Relaxed structures: Au4In3Sn3Sb2

One point defect at a time was put into Au4In3Sn3Sb2: Sn-on-In antisite (site 3 of 3); Sb-on-Au antisite (next to 5 In and 3 Sb). The perfect cell has 36 atoms. Its lattice was held, and the atoms relaxed.

Au4In3Sn3Sb2 (Cm), relaxed in r2SCAN:
{"group": "Cm", "cell": {"a": 8.322, "b": 4.579, "c": 16.11, "beta": 101.89}, "sites": [["Au", "2a", 0.0026, 0, 0.9952], ["Au", "2a", 0.0031, 0.5, 0.4961], ["Au", "2a", 0.2436, 0.5, 0.2557], ["Au", "2a", 0.2483, 0, 0.7502], ["In", "2a", 0.0558, 0.5, 0.6847], ["In", "2a", 0.3083, 0.5, 0.4338], ["In", "2a", 0.4387, 0, 0.3165], ["Sb", "2a", 0.1974, 0.5, 0.0672], ["Sb", "2a", 0.1987, 0, 0.5649], ["Sn", "2a", 0.0511, 0, 0.1923], ["Sn", "2a", 0.3087, 0, 0.9337], ["Sn", "2a", 0.4439, 0.5, 0.8097]]}

Au4In3Sn3Sb2 (Cm), relaxed in PBEsol:
{"group": "Cm", "cell": {"a": 8.236, "b": 4.593, "c": 15.865, "beta": 101.24}, "sites": [["Au", "2a", 0.0003, 0.5, 0.4975], ["Au", "2a", 0.0016, 0, 0.9978], ["Au", "2a", 0.2478, 0.5, 0.254], ["Au", "2a", 0.249, 0, 0.7492], ["In", "2a", 0.0573, 0.5, 0.6856], ["In", "2a", 0.308, 0.5, 0.4336], ["In", "2a", 0.4401, 0, 0.3162], ["Sb", "2a", 0.1937, 0, 0.5637], ["Sb", "2a", 0.1943, 0.5, 0.066], ["Sn", "2a", 0.0566, 0, 0.192], ["Sn", "2a", 0.3093, 0, 0.9341], ["Sn", "2a", 0.4421, 0.5, 0.8103]]}

A neutral Sn-on-In antisite (site 3 of 3) in Au4In3Sn3Sb2 (Cm), 36-atom cell, relaxed in r2SCAN:
36
Lattice="0.1684 -8.0291 -0.0719 7.0376 3.8687 -0.0719 -2.6378 1.5229 15.8194" pbc="T T T"
Sb 4.832 -2.79 0.959
Sb 0.109 -2.723 1.033
Sb 2.413 1.267 1.033
Sn 2.327 -3.99 2.947
Sn 4.619 -0.02 2.947
Sn -0.12 0.069 3.029
Au 4.716 -2.723 3.899
Au -0.05 -2.616 4.014
Au 2.24 1.351 4.014
In 0.07 -5.308 4.934
In 2.335 -1.348 4.922
In 4.632 2.593 4.934
Sn 4.694 -2.71 6.713
In -0.063 -2.611 6.823
In 2.23 1.36 6.823
Au 0.027 -5.312 7.779
Au 2.337 -1.349 7.759
Au 4.614 2.632 7.779
Sb 2.36 -4.039 8.867
Sb -0.012 0.007 8.92
Sb 4.678 -0.024 8.867
In -0.123 -5.237 10.755
In 2.195 -1.267 10.761
In 4.474 2.725 10.755
Au 2.238 -3.942 11.766
Au 4.533 0.033 11.766
Au -0.198 0.114 11.834
Sn 4.652 -2.686 12.704
Sn -0.099 -2.589 12.747
Sn 2.193 1.38 12.747
Sn 2.219 -3.923 14.652
Sn 4.507 0.04 14.652
Sn -0.269 0.155 14.73
Au -0.147 -2.553 15.644
Au 2.137 1.404 15.644
Au -2.629 1.518 15.812

A neutral Sn-on-In antisite (site 3 of 3) in Au4In3Sn3Sb2 (Cm), 36-atom cell, relaxed in PBEsol:
36
Lattice="0.1212 -8.0251 -0.0457 7.0105 3.9075 -0.0457 -2.5279 1.4595 15.5945" pbc="T T T"
Au 0.006 -0.004 0.001
Sb 4.779 -2.759 0.963
Sb 0.076 -2.703 1.008
Sb 2.379 1.286 1.008
Sn 2.344 -4.002 2.928
Sn 4.638 -0.029 2.928
Sn -0.071 0.041 2.984
Au 4.711 -2.72 3.873
Au -0.014 -2.646 3.936
Au 2.285 1.335 3.936
In 0.07 -5.325 4.879
In 2.337 -1.349 4.875
In 4.646 2.602 4.879
Sn 4.673 -2.698 6.671
In -0.045 -2.628 6.733
In 2.253 1.353 6.733
Au 0.008 -5.317 7.713
Au 2.322 -1.34 7.706
Au 4.609 2.652 7.713
Sb 2.34 -4.035 8.748
Sb 4.665 -0.009 8.748
Sb -0.009 0.005 8.787
In -0.079 -5.274 10.645
In 2.243 -1.295 10.648
In 4.528 2.706 10.645
Au 2.278 -3.973 11.621
Au 4.58 0.014 11.621
Au -0.118 0.068 11.664
Sn 4.664 -2.693 12.568
Sn -0.054 -2.624 12.6
Sn 2.245 1.359 12.6
Sn 2.26 -3.956 14.495
Sn 4.556 0.021 14.495
Sn -0.171 0.099 14.539
Au -0.094 -2.594 15.504
Au 2.2 1.379 15.504

A neutral Sb-on-Au antisite (next to 5 In and 3 Sb) in Au4In3Sn3Sb2 (Cm), 36-atom cell, relaxed in r2SCAN:
36
Lattice="0.1684 -8.0291 -0.0719 7.0376 3.8687 -0.0719 -2.6378 1.5229 15.8194" pbc="T T T"
Sb 4.865 -2.809 0.93
Sb 0.087 -2.707 1.033
Sb 2.388 1.278 1.033
Sn 2.364 -4.034 2.911
Sn 4.676 -0.03 2.911
Sn -0.077 0.044 2.987
Au 4.782 -2.761 3.839
Au -0.007 -2.651 3.984
Au 2.292 1.332 3.984
In 2.411 -1.392 4.75
In 0.077 -5.335 4.898
In 4.659 2.601 4.898
In 4.727 -2.729 6.652
In -0.171 -2.628 6.761
In 2.191 1.462 6.761
Au 0.013 -5.283 7.723
Au 4.582 2.63 7.723
Sb 2.222 -1.283 7.827
Sb 2.433 -4.273 8.911
Sb 4.917 0.029 8.911
Sb -0.335 0.193 9.073
In -0.082 -5.214 10.799
In 4.475 2.678 10.799
In 2.13 -1.23 10.871
Au 2.254 -3.944 11.762
Au 4.543 0.02 11.762
Au -0.262 0.151 11.93
Sn 4.613 -2.663 12.73
Sn -0.105 -2.586 12.784
Sn 2.187 1.384 12.784
Sn 2.21 -3.931 14.659
Sn 4.509 0.052 14.659
Sn -0.264 0.152 14.767
Au -0.147 -2.544 15.691
Au 2.13 1.399 15.691
Au -2.619 1.512 15.776

A neutral Sb-on-Au antisite (next to 5 In and 3 Sb) in Au4In3Sn3Sb2 (Cm), 36-atom cell, relaxed in PBEsol:
36
Lattice="0.1212 -8.0251 -0.0457 7.0105 3.9075 -0.0457 -2.5279 1.4595 15.5945" pbc="T T T"
Sb 4.795 -2.768 0.951
Sb 0.066 -2.696 0.999
Sb 2.368 1.291 0.999
Sn 2.361 -4.031 2.897
Sn -0.057 0.033 2.944
Sn 4.672 -0.029 2.897
Au 4.746 -2.74 3.84
Au 0.001 -2.664 3.903
Au 2.308 1.331 3.903
In 2.383 -1.376 4.695
In 0.064 -5.341 4.847
In 4.657 2.615 4.847
In 4.734 -2.733 6.623
In -0.139 -2.66 6.671
In 2.235 1.45 6.671
Au 0.024 -5.296 7.677
Sb 2.262 -1.306 7.746
Au 4.598 2.627 7.677
Sb 2.404 -4.228 8.811
Sb 4.864 0.032 8.811
Sb -0.259 0.15 8.89
In -0.05 -5.256 10.686
In 4.527 2.671 10.686
In 2.202 -1.272 10.771
Au 2.285 -3.979 11.639
Au 4.589 0.01 11.639
Au -0.173 0.1 11.718
Sn 4.636 -2.677 12.589
Sn -0.062 -2.615 12.629
Sn 2.233 1.361 12.629
Sn 2.257 -3.957 14.508
Sn 4.556 0.024 14.508
Sn -0.169 0.097 14.562
Au -0.091 -2.59 15.527
Au 2.197 1.373 15.527
Au -2.516 1.452 15.576
